Relaxed structures: LaAgGeTe3

One point defect at a time was put into LaAgGeTe3: Te-on-Ge antisite; Te vacancy (next to 1 Ag, 2 Ge and 3 La); Ge-on-Te antisite (next to 1 Ag, 2 Ge and 3 La). The perfect cell has 24 atoms. Its lattice was held, and the atoms relaxed.

A neutral Te-on-Ge antisite in LaAgGeTe3 (P21/m), 24-atom cell, relaxed in r2SCAN:
24
Lattice="0 -8.6576 0 8.8428 0 -0.0473 -2.0604 4.3288 9.465" pbc="T T T"
Te 2.181 -7.65 -0.012
Te 2.181 -3.172 -0.012
Te 6.173 -1.082 0.058
Ag 0.321 -1.082 0.683
Ag 0.639 -5.411 0.791
La 6.605 -7.534 2.373
La 6.605 -3.288 2.373
Te 4.298 -5.411 3.204
Te 4.25 -1.082 3.182
Ge 2.273 -3.328 3.394
Ge 2.273 1.163 3.394
Te 0.065 -5.411 3.516
Te 0.004 -1.082 3.505
Te 6.78 -2.982 5.686
Te 6.78 0.817 5.686
Ge 4.292 -1.082 5.989
Te 2.451 -3.263 6.156
Te 2.451 1.099 6.156
La 0.084 -5.411 6.928
Te 5.648 -5.411 6.853
La 0.268 -1.082 7.053
Ag 6.218 -3.077 8.657
Ag 6.218 0.913 8.657
Te 4.392 -1.082 9.28

A neutral Te-on-Ge antisite in LaAgGeTe3 (P21/m), 24-atom cell, relaxed in PBEsol:
24
Lattice="0 -8.5391 0 8.5854 0 -0.0424 -1.9962 4.2695 9.2794" pbc="T T T"
Te 5.87 -1.067 0.016
Te 2.103 -7.552 0.102
Te 2.103 -3.122 0.102
Ag 0.224 -1.067 0.646
Ag 0.512 -5.337 0.767
La 6.48 -7.433 2.285
La 6.48 -3.241 2.285
Te 4.189 -1.067 3.088
Te 4.259 -5.337 3.197
Ge 2.224 -3.261 3.286
Ge 2.224 1.126 3.286
Te 0.096 -5.337 3.489
Te 0.079 -1.067 3.462
Te 6.637 -2.891 5.56
Te 6.637 0.756 5.56
Ge 4.21 -1.067 5.932
Te 2.392 -3.253 6.074
Te 2.392 1.118 6.074
Te 5.383 -5.337 6.669
La 0.039 -5.337 6.846
La 0.295 -1.067 7.007
Ag 6.014 -3.062 8.397
Ag 6.014 0.927 8.397
Te 4.21 -1.067 9.038

A neutral Te vacancy (next to 1 Ag, 2 Ge and 3 La) in LaAgGeTe3 (P21/m), 24-atom cell, relaxed in r2SCAN:
23
Lattice="0 -8.6576 0 8.8428 0 -0.0473 -2.0604 4.3288 9.465" pbc="T T T"
Te 6.95 -5.411 0.168
Ag 0.715 -1.082 0.762
Ag 0.484 -5.411 1.877
La 6.678 -3.146 2.445
La 6.678 0.981 2.445
Te 4.312 -1.082 3.103
Ge 2.056 -7.192 3.186
Te 4.298 -5.411 3.201
Ge 2.056 -3.63 3.186
Te 0.099 -1.082 3.506
Te 6.648 -3.315 5.807
Ge 4.521 -1.082 5.782
Te 6.648 1.15 5.807
Ge 4.405 -5.411 6.024
Te 2.328 -3.323 5.992
Te 2.328 1.159 5.992
La 0.025 -1.082 6.888
La 0.105 3.247 7.119
Ag 6.377 -3.273 8.694
Ag 6.377 1.109 8.694
Te 0.278 -3.167 9.423
Te 0.278 1.003 9.423
Te 4.571 3.247 9.362

A neutral Te vacancy (next to 1 Ag, 2 Ge and 3 La) in LaAgGeTe3 (P21/m), 24-atom cell, relaxed in PBEsol:
23
Lattice="0 -8.5391 0 8.5854 0 -0.0424 -1.9962 4.2695 9.2794" pbc="T T T"
Te 6.566 -5.337 -0.014
Te 2.318 -7.403 0.063
Te 2.318 -3.271 0.063
Ag 0.642 -1.067 0.764
Ag 0.476 -5.337 1.592
La 6.512 -3.138 2.351
La 6.512 1.004 2.351
Te 4.174 -1.067 3.042
Te 4.207 -5.337 3.14
Ge 1.974 -3.521 3.075
Ge 1.974 1.386 3.075
Te 0.111 -1.067 3.488
Te 6.481 -3.265 5.697
Te 6.481 1.13 5.697
Ge 4.342 -1.067 5.765
Te 2.274 -3.258 5.941
Te 2.274 1.123 5.941
Ge 4.32 -5.337 5.975
La 0.037 -1.067 6.834
La 0.09 3.202 7.007
Ag 6.215 -3.154 8.534
Ag 6.215 1.019 8.534
Te 4.443 3.202 9.131

A neutral Ge-on-Te antisite (next to 1 Ag, 2 Ge and 3 La) in LaAgGeTe3 (P21/m), 24-atom cell, relaxed in r2SCAN:
24
Lattice="0 -8.6576 0 8.8428 0 -0.0473 -2.0604 4.3288 9.465" pbc="T T T"
Te 2.318 -7.537 0.006
Te 2.318 -3.285 0.006
Ag 0.637 -1.082 0.746
Ag 0.512 -5.411 0.921
La 6.682 -3.248 2.393
La 6.682 1.083 2.393
Te 4.403 -1.082 3.115
Te 4.351 -5.411 3.201
Ge 1.777 -3.587 3.588
Te 0.21 -1.082 3.569
Ge 1.777 1.422 3.588
Ge 0.003 -5.411 3.65
Te 6.73 -3.301 5.814
Ge 4.611 -1.082 5.787
Te 6.73 1.136 5.814
Ge 4.653 -5.411 5.928
Te 2.469 -3.241 6.183
Te 2.469 1.076 6.183
La 0.18 -5.411 7.047
La 0.092 -1.082 7.018
Ag 6.314 -3.235 8.668
Ag 6.314 1.071 8.668
Te 4.571 -1.082 9.356
Te 4.587 3.247 9.369

A neutral Ge-on-Te antisite (next to 1 Ag, 2 Ge and 3 La) in LaAgGeTe3 (P21/m), 24-atom cell, relaxed in PBEsol:
24
Lattice="0 -8.5391 0 8.5854 0 -0.0424 -1.9962 4.2695 9.2794" pbc="T T T"
Te 2.264 -7.44 0.115
Te 2.264 -3.234 0.115
Ag 0.569 -1.067 0.761
Ag 0.447 -5.337 0.926
La 6.53 -3.202 2.301
La 6.53 1.067 2.301
Te 4.234 -1.067 3.022
Te 4.224 -5.337 3.126
Ge 1.833 -3.502 3.446
Ge 1.833 1.367 3.446
Te 0.166 -1.067 3.533
Ge 0.008 -5.337 3.59
Te 6.55 -3.25 5.66
Ge 4.48 -1.067 5.731
Te 6.55 1.115 5.66
Ge 4.477 -5.337 5.917
Te 2.409 -3.184 6.115
Te 2.409 1.05 6.115
La 0.158 -5.337 6.934
La 0.071 -1.067 6.95
Ag 6.14 -3.186 8.459
Ag 6.14 1.052 8.459
Te 4.383 -1.067 9.058
Te 4.4 3.202 9.104
